Relaxed structures: Pt4AgCu5

Films of Pt4AgCu5 with (101) faces were cut to different thicknesses. Each has the bulk's composition, and bare surfaces. Indices refer to the conventional cell of the ordered crystal (P4/mmm). On the tetragonal axes of the simpler crystal in which Ag and Pt aren't told apart, (101) is of the type {501}. The in-plane lattice was held at the bulk's, and all atoms relaxed.

Pt4AgCu5 (P4/mmm), relaxed in PBEsol:
{"group": "P4/mmm", "cell": {"a": 2.744, "c": 17.79}, "sites": [["Ag", "1b", 0, 0, 0.5], ["Cu", "1c", 0.5, 0.5, 0], ["Cu", "2h", 0.5, 0.5, 0.1984], ["Cu", "2h", 0.5, 0.5, 0.3958], ["Pt", "2g", 0, 0, 0.0993], ["Pt", "2g", 0, 0, 0.2979]]}

The (101) surface of Pt4AgCu5 (P4/mmm), 5.4 Å film, relaxed in r2SCAN:
20
Lattice="18.0882 0 0 0 2.7611 0 0 0 17.8854" pbc="T T F"
Cu 10.611 1.381 6.43
Pt 1.873 0 6.849
Ag 8.444 0 7.085
Cu 14.219 1.381 7.131
Pt 5.673 0 7.433
Cu 17.92 1.381 7.642
Pt 12.201 0 7.839
Cu 3.56 1.381 8.253
Pt 15.907 0 8.441
Cu 10.056 1.381 8.833
Cu 7.192 1.381 9.052
Pt 1.341 0 9.444
Cu 13.687 1.381 9.633
Pt 5.047 0 10.046
Cu 17.416 1.381 10.243
Pt 11.574 0 10.452
Ag 8.803 0 10.801
Cu 3.029 1.381 10.754
Pt 15.374 0 11.036
Cu 6.636 1.381 11.455

The (101) surface of Pt4AgCu5 (P4/mmm), 5.4 Å film, relaxed in PBEsol:
20
Lattice="18.0004 0 0 0 2.744 0 0 0 17.8854" pbc="T T F"
Cu 10.517 1.372 6.416
Pt 1.89 0 6.887
Ag 8.376 0 7.1
Cu 14.131 1.372 7.103
Pt 5.634 0 7.469
Cu 17.851 1.372 7.669
Pt 12.116 0 7.812
Cu 3.545 1.372 8.31
Pt 15.816 0 8.416
Cu 9.988 1.372 8.817
Cu 7.176 1.372 9.069
Pt 1.347 0 9.47
Cu 13.619 1.372 9.575
Pt 5.048 0 10.074
Cu 17.313 1.372 10.217
Pt 11.53 0 10.416
Ag 8.788 0 10.786
Cu 3.033 1.372 10.782
Pt 15.274 0 10.999
Cu 6.647 1.372 11.469

The (101) surface of Pt4AgCu5 (P4/mmm), 8.1 Å film, relaxed in r2SCAN:
30
Lattice="18.0882 0 0 0 2.7611 0 0 0 20.5974" pbc="T T F"
Cu 10.693 1.381 6.585
Pt 1.883 0 6.788
Cu 14.36 1.381 7.15
Pt 5.268 0 7.266
Ag 8.541 0 7.312
Cu 17.944 1.381 7.604
Pt 12.345 0 7.93
Cu 3.392 1.381 8.377
Pt 15.998 0 8.548
Cu 6.806 1.381 8.756
Cu 10.311 1.381 9.003
Pt 1.369 0 9.373
Cu 13.911 1.381 9.604
Pt 4.968 0 9.982
Ag 8.414 0 10.299
Cu 17.458 1.381 10.299
Pt 11.86 0 10.615
Cu 2.916 1.381 10.994
Pt 15.458 0 11.224
Cu 6.516 1.381 11.594
Cu 10.021 1.381 11.841
Pt 0.829 0 12.049
Cu 13.435 1.381 12.221
Pt 4.483 0 12.667
Cu 16.971 1.381 12.994
Ag 8.286 0 13.286
Pt 11.56 0 13.331
Cu 2.467 1.381 13.448
Pt 14.944 0 13.809
Cu 6.134 1.381 14.012

The (101) surface of Pt4AgCu5 (P4/mmm), 8.1 Å film, relaxed in PBEsol:
30
Lattice="18.0004 0 0 0 2.744 0 0 0 20.5974" pbc="T T F"
Cu 10.54 1.372 6.428
Pt 2.181 0 7.006
Cu 14.293 1.372 7.077
Ag 8.393 0 7.205
Pt 5.081 0 7.341
Cu 0.062 1.372 7.693
Pt 12.218 0 7.758
Pt 15.994 0 8.431
Cu 6.746 1.372 8.702
Cu 3.468 1.372 8.751
Cu 10.126 1.372 8.803
Cu 13.777 1.372 9.426
Pt 1.409 0 9.548
Pt 5.127 0 10.187
Ag 8.373 0 10.299
Cu 17.373 1.372 10.299
Pt 11.619 0 10.411
Pt 15.336 0 11.049
Cu 2.969 1.372 11.172
Cu 6.62 1.372 11.794
Cu 13.277 1.372 11.847
Cu 10 1.372 11.895
Pt 0.751 0 12.166
Pt 4.528 0 12.839
Cu 16.683 1.372 12.904
Pt 11.665 0 13.256
Ag 8.352 0 13.393
Cu 2.452 1.372 13.52
Pt 14.564 0 13.591
Cu 6.206 1.372 14.169

The (101) surface of Pt4AgCu5 (P4/mmm), 10.8 Å film, relaxed in r2SCAN:
40
Lattice="18.0882 0 0 0 2.7611 0 0 0 23.3094" pbc="T T F"
Cu 10.776 1.381 6.554
Pt 2.045 0 6.887
Pt 4.852 0 7.068
Ag 8.63 0 7.227
Cu 14.392 1.381 7.196
Cu 18.062 1.381 7.645
Pt 12.37 0 7.949
Cu 6.606 1.381 8.281
Pt 16.073 0 8.539
Cu 3.414 1.381 8.635
Cu 10.292 1.381 8.994
Pt 1.39 0 9.467
Cu 13.929 1.381 9.63
Pt 5.157 0 10.008
Ag 8.132 0 10.052
Cu 17.467 1.381 10.353
Pt 11.844 0 10.629
Cu 3.022 1.381 11.085
Pt 15.451 0 11.246
Cu 9.841 1.381 11.564
Cu 6.566 1.381 11.745
Pt 0.956 0 12.063
Cu 13.385 1.381 12.224
Pt 4.563 0 12.681
Cu 17.028 1.381 12.956
Ag 8.275 0 13.257
Pt 11.25 0 13.301
Cu 2.478 1.381 13.679
Pt 15.016 0 13.843
Cu 6.115 1.381 14.315
Cu 12.993 1.381 14.674
Pt 0.334 0 14.77
Cu 9.8 1.381 15.029
Pt 4.037 0 15.36
Cu 16.433 1.381 15.664
Ag 7.777 0 16.083
Cu 2.015 1.381 16.113
Pt 11.555 0 16.241
Pt 14.362 0 16.423
Cu 5.631 1.381 16.755

The (101) surface of Pt4AgCu5 (P4/mmm), 10.8 Å film, relaxed in PBEsol:
40
Lattice="18.0004 0 0 0 2.744 0 0 0 23.3094" pbc="T T F"
Cu 10.715 1.372 6.576
Pt 2.056 0 6.91
Pt 4.821 0 7.092
Cu 14.323 1.372 7.216
Ag 8.595 0 7.272
Cu 17.984 1.372 7.663
Pt 12.305 0 7.969
Cu 6.579 1.372 8.295
Pt 15.998 0 8.562
Cu 3.401 1.372 8.665
Cu 10.231 1.372 9.01
Pt 1.38 0 9.474
Cu 13.86 1.372 9.637
Pt 5.14 0 10.02
Ag 8.083 0 10.062
Cu 17.384 1.372 10.364
Pt 11.785 0 10.631
Cu 3.008 1.372 11.092
Pt 15.374 0 11.247
Cu 9.783 1.372 11.558
Cu 6.544 1.372 11.752
Pt 0.953 0 12.062
Cu 13.319 1.372 12.218
Pt 4.542 0 12.679
Cu 16.943 1.372 12.946
Ag 8.245 0 13.247
Pt 11.187 0 13.29
Cu 2.467 1.372 13.672
Pt 14.947 0 13.836
Cu 6.096 1.372 14.3
Cu 12.926 1.372 14.644
Pt 0.329 0 14.748
Cu 9.748 1.372 15.014
Pt 4.023 0 15.341
Cu 16.344 1.372 15.647
Ag 7.732 0 16.037
Cu 2.005 1.372 16.093
Pt 11.506 0 16.218
Pt 14.271 0 16.399
Cu 5.612 1.372 16.733
